Relaxed structures: LuVO4

Hydrostatic pressure was applied to LuVO4. The atoms and the lattice relaxed at each pressure.

LuVO4 (I41/a), relaxed in LDA (VASP):
{"group": "I4_1/a", "origin": 2, "cell": {"a": 4.918, "c": 10.804}, "sites": [["Lu", "4b", 0, 0.25, 0.625], ["O", "16f", 0.1528, 0.4932, 0.7924], ["V", "4a", 0, 0.25, 0.125]]}

LuVO4 (I41/a), relaxed in HSE12s (our DFT code):
{"group": "I4_1/a", "origin": 2, "cell": {"a": 4.951, "c": 11.006}, "sites": [["Lu", "4a", 0, 0.25, 0.125], ["O", "16f", 0.1466, 0.496, 0.2948], ["V", "4b", 0, 0.25, 0.625]]}

LuVO4 (I41/a), relaxed in rev-vdW-DF2 (CP2K):
{"group": "I4_1/a", "origin": 2, "cell": {"a": 4.977, "c": 11.03}, "sites": [["Lu", "4b", 0, 0.25, 0.625], ["O", "16f", 0.151, 0.4925, 0.7935], ["V", "4a", 0, 0.25, 0.125]]}

LuVO4 (I41/a), at 5 GPa, relaxed in HSE06 (our DFT code):
{"group": "I4_1/a", "origin": 2, "cell": {"a": 4.929, "c": 10.913}, "sites": [["Lu", "4b", 0, 0.25, 0.625], ["O", "16f", 0.149, 0.4951, 0.7938], ["V", "4a", 0, 0.25, 0.125]]}

LuVO4 (I41/a), at 5 GPa, relaxed in PBEsol (our DFT code):
{"group": "I4_1/a", "origin": 2, "cell": {"a": 4.913, "c": 10.805}, "sites": [["Lu", "4b", 0, 0.25, 0.625], ["O", "16f", 0.153, 0.4934, 0.7923], ["V", "4a", 0, 0.25, 0.125]]}

LuVO4 (I41/a), at 5 GPa, relaxed in r2SCAN (our DFT code):
{"group": "I4_1/a", "origin": 2, "cell": {"a": 4.93, "c": 10.857}, "sites": [["Lu", "4a", 0, 0.25, 0.125], ["O", "16f", 0.1523, 0.4941, 0.2928], ["V", "4b", 0, 0.25, 0.625]]}

LuVO4 (I41/a), at 5 GPa, relaxed in LDA (VASP):
{"group": "I4_1/a", "origin": 2, "cell": {"a": 4.88, "c": 10.683}, "sites": [["Lu", "4b", 0, 0.25, 0.625], ["O", "16f", 0.1552, 0.4937, 0.7914], ["V", "4a", 0, 0.25, 0.125]]}

LuVO4 (I41/a), at 5 GPa, relaxed in HSE12s (our DFT code):
{"group": "I4_1/a", "origin": 2, "cell": {"a": 4.912, "c": 10.872}, "sites": [["Lu", "4b", 0, 0.25, 0.625], ["O", "16f", 0.1486, 0.496, 0.7938], ["V", "4a", 0, 0.25, 0.125]]}

LuVO4 (I41/a), at 5 GPa, relaxed in rev-vdW-DF2 (CP2K):
{"group": "I4_1/a", "origin": 2, "cell": {"a": 4.935, "c": 10.892}, "sites": [["Lu", "4a", 0, 0.25, 0.125], ["O", "16f", 0.153, 0.4927, 0.2924], ["V", "4b", 0, 0.25, 0.625]]}

LuVO4 (I41/a), at 10 GPa, relaxed in HSE06 (our DFT code):
{"group": "I4_1/a", "origin": 2, "cell": {"a": 4.892, "c": 10.792}, "sites": [["Lu", "4b", 0, 0.25, 0.625], ["O", "16f", 0.151, 0.4952, 0.7929], ["V", "4a", 0, 0.25, 0.125]]}

LuVO4 (I41/a), at 10 GPa, relaxed in PBEsol (our DFT code):
{"group": "I4_1/a", "origin": 2, "cell": {"a": 4.876, "c": 10.687}, "sites": [["Lu", "4b", 0, 0.25, 0.625], ["O", "16f", 0.1554, 0.4938, 0.7913], ["V", "4a", 0, 0.25, 0.125]]}

LuVO4 (I41/a), at 10 GPa, relaxed in r2SCAN (our DFT code):
{"group": "I4_1/a", "origin": 2, "cell": {"a": 4.894, "c": 10.741}, "sites": [["Lu", "4b", 0, 0.25, 0.625], ["O", "16f", 0.1544, 0.4944, 0.7919], ["V", "4a", 0, 0.25, 0.125]]}

LuVO4 (I41/a), at 10 GPa, relaxed in LDA (VASP):
{"group": "I4_1/a", "origin": 2, "cell": {"a": 4.846, "c": 10.574}, "sites": [["Lu", "4a", 0, 0.25, 0.125], ["O", "16f", 0.1577, 0.4943, 0.2904], ["V", "4b", 0, 0.25, 0.625]]}

LuVO4 (I41/a), at 10 GPa, relaxed in HSE12s (our DFT code):
{"group": "I4_1/a", "origin": 2, "cell": {"a": 4.876, "c": 10.757}, "sites": [["Lu", "4b", 0, 0.25, 0.625], ["O", "16f", 0.1506, 0.4961, 0.793], ["V", "4a", 0, 0.25, 0.125]]}

LuVO4 (I41/a), at 10 GPa, relaxed in rev-vdW-DF2 (CP2K):
{"group": "I4_1/a", "origin": 2, "cell": {"a": 4.898, "c": 10.774}, "sites": [["Lu", "4b", 0, 0.25, 0.625], ["O", "16f", 0.1555, 0.493, 0.7915], ["V", "4a", 0, 0.25, 0.125]]}

LuVO4 (I41/a), at 20 GPa, relaxed in HSE06 (our DFT code):
{"group": "I4_1/a", "origin": 2, "cell": {"a": 4.829, "c": 10.589}, "sites": [["Lu", "4b", 0, 0.25, 0.625], ["O", "16f", 0.1551, 0.4958, 0.7912], ["V", "4a", 0, 0.25, 0.125]]}

LuVO4 (I41/a), at 20 GPa, relaxed in PBEsol (our DFT code):
{"group": "I4_1/a", "origin": 2, "cell": {"a": 4.813, "c": 10.484}, "sites": [["Lu", "4a", 0, 0.25, 0.125], ["O", "16f", 0.1601, 0.495, 0.2896], ["V", "4b", 0, 0.25, 0.625]]}

LuVO4 (I41/a), at 20 GPa, relaxed in r2SCAN (our DFT code):
{"group": "I4_1/a", "origin": 2, "cell": {"a": 4.831, "c": 10.542}, "sites": [["Lu", "4a", 0, 0.25, 0.125], ["O", "16f", 0.1587, 0.4953, 0.2903], ["V", "4b", 0, 0.25, 0.625]]}

LuVO4 (I41/a), at 20 GPa, relaxed in LDA (VASP):
{"group": "I4_1/a", "origin": 2, "cell": {"a": 4.788, "c": 10.383}, "sites": [["Lu", "4a", 0, 0.25, 0.125], ["O", "16f", 0.1626, 0.4959, 0.2886], ["V", "4b", 0, 0.25, 0.625]]}

LuVO4 (I41/a), at 20 GPa, relaxed in HSE12s (our DFT code):
{"group": "I4_1/a", "origin": 2, "cell": {"a": 4.815, "c": 10.561}, "sites": [["Lu", "4a", 0, 0.25, 0.125], ["O", "16f", 0.1546, 0.4966, 0.2914], ["V", "4b", 0, 0.25, 0.625]]}

LuVO4 (I41/a), at 20 GPa, relaxed in rev-vdW-DF2 (CP2K):
{"group": "I4_1/a", "origin": 2, "cell": {"a": 4.834, "c": 10.568}, "sites": [["Lu", "4b", 0, 0.25, 0.625], ["O", "16f", 0.1601, 0.4942, 0.7899], ["V", "4a", 0, 0.25, 0.125]]}
